Relaxed structures: Ag3In

Films of Ag3In with (111) faces were cut to different thicknesses. Each has the bulk's composition, and bare surfaces. The in-plane lattice was held at the bulk's, and all atoms relaxed.

The (111) surface of Ag3In (Pm-3m), 12.2 Å film, relaxed in PBE:
20
Lattice="5.991 0 0 -2.9955 5.1883 0 0 0 22.7707" pbc="T T F"
In 2.995 1.729 6.241
Ag 0 1.709 6.507
Ag -1.515 4.334 6.507
Ag 1.515 4.334 6.507
Ag 1.513 0.873 8.949
Ag 4.478 0.873 8.949
Ag 2.995 3.441 8.949
In 0 3.459 8.915
In 0 0 11.385
Ag 2.995 0 11.385
Ag -1.498 2.594 11.385
Ag 1.498 2.594 11.385
Ag 0 1.747 13.822
Ag -1.483 4.315 13.822
Ag 1.483 4.315 13.822
In 2.995 1.729 13.855
Ag 1.48 0.855 16.263
Ag 4.511 0.855 16.263
Ag 2.995 3.479 16.263
In 0 3.459 16.53

The (111) surface of Ag3In (Pm-3m), 14.7 Å film, relaxed in PBE:
24
Lattice="5.991 0 0 -2.9955 5.1883 0 0 0 25.2133" pbc="T T F"
In 2.995 1.729 6.205
Ag 0 1.703 6.518
Ag -1.521 4.337 6.518
Ag 1.521 4.337 6.518
In 0 3.459 8.904
Ag 1.512 0.873 8.956
Ag 4.479 0.873 8.956
Ag 2.995 3.442 8.956
In 0 0 11.388
Ag -1.497 2.595 11.39
Ag 1.497 2.595 11.39
Ag 0 5.187 11.39
Ag 0 1.731 13.823
In 2.995 1.729 13.825
Ag -1.497 4.323 13.823
Ag 1.497 4.323 13.823
Ag 1.483 0.856 16.257
Ag 4.508 0.856 16.257
In 0 3.459 16.31
Ag 2.995 3.476 16.257
Ag 2.995 0.027 18.695
Ag 1.521 2.581 18.695
Ag 4.47 2.581 18.695
In 0 0 19.008
